Relaxed structures: HfSe2

The amount of P in HfSe2 was varied, by putting it in place of one Se atom in cells of 27, 12 and 6 atoms. In each cell the atoms and the lattice relaxed.

P substituting for Se in HfSe2 (P-3m1), 5.56% P, relaxed in PBE+D3(BJ) (GPAW):
{"group": "R3m", "cell": {"a": 11.115, "c": 17.977}, "sites": [["Hf", "9b", 0.2155, 0.1078, 0.442], ["Hf", "9b", 0.2218, 0.1109, 0.112], ["Hf", "9b", 0.2219, 0.4438, 0.4441], ["P", "3a", 0, 0, 0.3608], ["Se", "3a", 0, 0, 0.0231], ["Se", "3a", 0, 0, 0.6892], ["Se", "9b", 0.1097, 0.5549, 0.1998], ["Se", "9b", 0.1098, 0.5549, 0.8662], ["Se", "9b", 0.1109, 0.2218, 0.8663], ["Se", "18c", 0.0004, 0.3343, 0.3559]]}

P substituting for Se in HfSe2 (P-3m1), 12.5% P, relaxed in PBE+D3(BJ) (GPAW):
12
Lattice="-3.6861 -0.0071 -5.9438 3.6861 -0.0071 -5.9438 3.6861 -6.3919 -0.0076" pbc="T T T"
Se 1.843 -5.323 -7.556
P 5.529 -5.323 -7.451
Se 0.002 -2.143 -7.545
Se 3.684 -2.143 -7.545
Hf 3.724 -6.375 -5.985
Hf 7.334 -6.375 -5.985
Hf 1.843 -3.204 -5.957
Hf 5.529 -3.247 -5.959
Se -1.843 -1.061 -4.373
Se 0.022 -4.274 -4.337
Se 3.664 -4.274 -4.337
Se 1.843 -1.086 -4.35

P substituting for Se in HfSe2 (P-3m1), 25% P, relaxed in PBE+D3(BJ) (GPAW):
6
Lattice="3.642 0 0 -1.821 3.154 0 0 0 11.7909" pbc="T T T"
Hf 0 0 0.058
Se 0 2.103 1.685
P 1.821 1.051 4.276
Hf 0 0 5.788
Se 0 2.103 7.447
Se 1.821 1.051 10.222
